Relaxed structures: Hf3Zr9Mo3C14F

A second F atom was put on C sites at different distances from the first, in F-doped HfZr3MoC5. All runs used one cell of 30 atoms, in which the atoms and the lattice relaxed.

Hf3Zr9Mo3C14F (Cm), relaxed in r2SCAN:
{"group": "Cm", "cell": {"a": 5.688, "b": 9.853, "c": 13.419, "beta": 98.11}, "sites": [["C", "2a", 0.0003, 0, 0.9992], ["C", "2a", 0.0996, 0.5, 0.7956], ["C", "2a", 0.1913, 0, 0.59], ["C", "2a", 0.2973, 0.5, 0.409], ["C", "4b", 0.0984, 0.1671, 0.7965], ["C", "4b", 0.1994, 0.3304, 0.5894], ["C", "4b", 0.3057, 0.1638, 0.409], ["C", "4b", 0.4013, 0.3333, 0.204], ["C", "4b", 0.4995, 0.1663, 0.9992], ["F", "2a", 0.4021, 0, 0.2068], ["Hf", "2a", 0.2989, 0, 0.8981], ["Hf", "4b", 0.2984, 0.333, 0.8941], ["Mo", "2a", 0.4968, 0, 0.4931], ["Mo", "4b", 0.0018, 0.1663, 0.5047], ["Zr", "2a", 0.0811, 0, 0.3154], ["Zr", "2a", 0.2193, 0.5, 0.0958], ["Zr", "2a", 0.3967, 0.5, 0.6932], ["Zr", "4b", 0.1171, 0.3214, 0.3157], ["Zr", "4b", 0.1883, 0.1771, 0.0961], ["Zr", "4b", 0.3984, 0.1656, 0.6931]]}

Hf3Zr9Mo3C14F (Cm), relaxed in PBEsol:
{"group": "Cm", "cell": {"a": 5.639, "b": 9.769, "c": 13.318, "beta": 98.11}, "sites": [["C", "2a", 0.2008, 0, 0.5901], ["C", "2a", 0.3069, 0.5, 0.4102], ["C", "2a", 0.4007, 0, 0.2046], ["C", "2a", 0.4999, 0.5, 0.0009], ["C", "4b", 0.0005, 0.3336, 0.0009], ["C", "4b", 0.0987, 0.1667, 0.7958], ["C", "4b", 0.1947, 0.3354, 0.5901], ["C", "4b", 0.3017, 0.1686, 0.4108], ["C", "4b", 0.4017, 0.3329, 0.2039], ["F", "2a", 0.0978, 0.5, 0.7933], ["Hf", "2a", 0.201, 0.5, 0.1021], ["Hf", "4b", 0.2016, 0.1669, 0.1055], ["Mo", "2a", 0.0029, 0.5, 0.5054], ["Mo", "4b", 0.4984, 0.3337, 0.4964], ["Zr", "2a", 0.103, 0, 0.3069], ["Zr", "2a", 0.2823, 0, 0.9039], ["Zr", "2a", 0.4168, 0.5, 0.685], ["Zr", "4b", 0.1018, 0.3341, 0.3069], ["Zr", "4b", 0.3107, 0.3238, 0.9037], ["Zr", "4b", 0.3842, 0.1774, 0.6848]]}

Hf3Zr9Mo3C13F2 (P1), close pair, relaxed in r2SCAN:
30
Lattice="-0.0002 -5.687 -0.0001 -4.9249 2.8433 0.0004 1.6425 -0.9481 -13.3835" pbc="T T T"
C 0.002 -3.791 -13.366
C -1.642 -0.948 -13.365
C -3.283 1.894 -13.365
Hf -1.64 -2.844 -11.984
Hf 0.001 -0.001 -11.984
Hf -3.283 0 -11.934
C 0.005 -1.899 -10.652
C -3.283 -1.891 -10.646
C -1.645 0.945 -10.646
Zr -3.278 -3.786 -9.282
Zr -0.002 -3.799 -9.284
Zr -1.642 -0.948 -9.283
C -1.633 -2.839 -7.912
C -3.291 0.004 -7.909
C 0.001 -0.01 -7.913
Mo 0.001 -1.898 -6.775
Mo -3.286 -1.893 -6.682
Mo -1.64 0.947 -6.682
C -3.266 -3.781 -5.474
C 0 -3.811 -5.473
C -1.66 -0.937 -5.474
Zr -1.54 -2.784 -4.328
Zr 0 -0.117 -4.327
Zr -3.385 0.059 -4.327
F -1.641 -4.736 -2.71
F -3.284 -1.9 -2.71
C 0.001 -1.896 -2.725
Zr 0 -3.679 -1.203
Zr -1.544 -1.004 -1.205
Zr -3.381 1.839 -1.202

Hf3Zr9Mo3C13F2 (P1), close pair, relaxed in PBEsol:
30
Lattice="-0.0003 -5.639 -0.0001 -4.8832 2.8193 0.0002 1.6281 -0.9401 -13.2855" pbc="T T T"
C 0.002 -3.759 -13.264
C -1.629 -0.94 -13.264
C -3.255 1.877 -13.264
Hf -1.627 -2.82 -11.898
Hf -3.256 0 -11.854
Hf 0.001 -0.001 -11.898
C -3.255 -1.876 -10.565
C 0.004 -1.882 -10.569
C -1.631 0.937 -10.565
Zr -3.252 -3.756 -9.217
Zr -0.002 -3.765 -9.217
Zr -1.628 -0.94 -9.217
C -1.624 -2.818 -7.852
C 0 -0.005 -7.852
C -3.259 0.002 -7.848
Mo 0.001 -1.88 -6.715
Mo -1.628 -4.697 -6.637
Mo -3.257 -1.881 -6.637
C -3.244 -3.753 -5.447
C 0 -3.773 -5.448
C -1.641 -0.933 -5.448
Zr -1.534 -2.764 -4.283
Zr -0.001 -0.109 -4.283
Zr -3.35 0.054 -4.283
F -1.627 -4.698 -2.685
F -3.255 -1.882 -2.685
C 0 -1.88 -2.707
Zr 0 -3.656 -1.202
Zr -1.538 -0.992 -1.205
Zr -3.345 1.827 -1.202

Hf3Zr9Mo3C13F2 (P1), far pair, relaxed in r2SCAN:
30
Lattice="-0.0087 -5.7079 -0.0036 -4.9475 2.8464 -0.0035 1.6349 -0.9572 -13.4135" pbc="T T T"
C -3.319 -3.808 -13.403
C -0.016 -3.817 -13.399
C -1.651 -0.958 -13.4
Hf -0.019 -5.714 -12.095
Hf -1.668 -2.863 -12.044
Hf -3.313 -0.013 -12.002
C -3.314 -1.907 -10.686
C -0.011 -1.919 -10.681
C -1.667 0.944 -10.679
Zr -0.103 -3.865 -9.4
Zr -3.324 -3.724 -9.417
Zr -1.582 -1.005 -9.414
F -3.301 -0.006 -8.154
C -1.686 -2.859 -7.937
C -0.018 -0.026 -7.935
Mo -1.381 -4.599 -6.589
Mo -3.333 -2.306 -6.645
Mo -0.362 -1.727 -6.641
C 0.01 -3.795 -5.518
C -1.691 -0.909 -5.499
C -3.279 1.842 -5.498
Zr -3.408 -0.067 -4.274
Zr -1.66 -2.737 -4.071
Zr 0.1 -0.063 -4.067
F -1.605 -4.728 -2.765
C -3.304 -1.909 -2.723
C -0.003 -1.901 -2.717
Zr -3.41 -3.751 -1.257
Zr 0.116 -3.734 -1.271
Zr -1.648 -1.074 -1.253

Hf3Zr9Mo3C13F2 (P1), far pair, relaxed in PBEsol:
30
Lattice="-0.0085 -5.6579 -0.0026 -4.904 2.8216 -0.0026 1.6241 -0.9466 -13.3122" pbc="T T T"
C -3.286 -3.774 -13.301
C -0.013 -3.781 -13.298
C -1.634 -0.948 -13.298
Hf -0.015 -5.662 -11.997
Hf -1.649 -2.836 -11.953
Hf -3.28 -0.01 -11.916
C -3.282 -1.889 -10.603
C -0.008 -1.9 -10.599
C -1.648 0.938 -10.598
Zr -0.093 -3.824 -9.323
Zr -3.29 -3.695 -9.339
Zr -1.57 -0.991 -9.337
F -3.265 -0.002 -8.062
C -1.667 -2.834 -7.877
C -0.015 -0.022 -7.876
Mo -3.3 -2.263 -6.592
Mo -0.337 -1.721 -6.589
Mo -1.379 -4.565 -6.544
C 0.021 -3.755 -5.481
C -1.685 -0.901 -5.462
C -3.254 1.818 -5.462
Zr -3.37 -0.061 -4.223
Zr -1.644 -2.725 -4.047
Zr 0.09 -0.055 -4.045
F -1.599 -4.691 -2.746
C -3.274 -1.89 -2.702
C -0.002 -1.885 -2.696
Zr -3.372 -3.722 -1.253
Zr 0.105 -3.708 -1.266
Zr -1.633 -1.056 -1.25

HfZr3MoC5 (Cm), relaxed in r2SCAN:
{"group": "Cm", "cell": {"a": 5.662, "b": 9.807, "c": 13.46, "beta": 98.06}, "sites": [["C", "2a", 0.0988, 0.5, 0.7967], ["C", "2a", 0.1978, 0, 0.5933], ["C", "2a", 0.3075, 0.5, 0.4104], ["C", "2a", 0.4015, 0, 0.2049], ["C", "2a", 0.4993, 0.5, 0.9975], ["C", "4b", 0.0988, 0.1667, 0.7967], ["C", "4b", 0.1963, 0.3333, 0.5892], ["C", "4b", 0.3014, 0.1646, 0.4104], ["C", "4b", 0.4017, 0.3334, 0.2048], ["C", "4b", 0.4992, 0.1666, 0.998], ["Hf", "2a", 0.2988, 0, 0.8976], ["Hf", "4b", 0.2991, 0.3335, 0.8972], ["Mo", "2a", 0.4821, 0, 0.5008], ["Mo", "4b", 0.01, 0.1582, 0.5008], ["Zr", "2a", 0.1013, 0, 0.3037], ["Zr", "2a", 0.1999, 0.5, 0.1009], ["Zr", "2a", 0.3972, 0.5, 0.6933], ["Zr", "4b", 0.103, 0.3334, 0.3089], ["Zr", "4b", 0.2004, 0.1668, 0.1009], ["Zr", "4b", 0.3979, 0.1668, 0.6936]]}

HfZr3MoC5 (Cm), relaxed in PBEsol:
{"group": "Cm", "cell": {"a": 5.615, "b": 9.722, "c": 13.355, "beta": 98.06}, "sites": [["C", "2a", 0.0986, 0.5, 0.7964], ["C", "2a", 0.1976, 0, 0.5923], ["C", "2a", 0.3053, 0.5, 0.4114], ["C", "2a", 0.4016, 0, 0.2049], ["C", "2a", 0.4994, 0.5, 0.9977], ["C", "4b", 0.0988, 0.1667, 0.7964], ["C", "4b", 0.196, 0.3333, 0.5886], ["C", "4b", 0.3029, 0.1658, 0.4108], ["C", "4b", 0.4017, 0.3334, 0.2049], ["C", "4b", 0.4993, 0.1666, 0.998], ["Hf", "2a", 0.299, 0, 0.8976], ["Hf", "4b", 0.2991, 0.3334, 0.8973], ["Mo", "2a", 0.4853, 0, 0.5007], ["Mo", "4b", 0.0079, 0.1616, 0.5007], ["Zr", "2a", 0.1019, 0, 0.3053], ["Zr", "2a", 0.2003, 0.5, 0.1012], ["Zr", "2a", 0.3974, 0.5, 0.6929], ["Zr", "4b", 0.103, 0.3334, 0.3084], ["Zr", "4b", 0.2005, 0.1667, 0.1012], ["Zr", "4b", 0.3977, 0.1667, 0.6936]]}
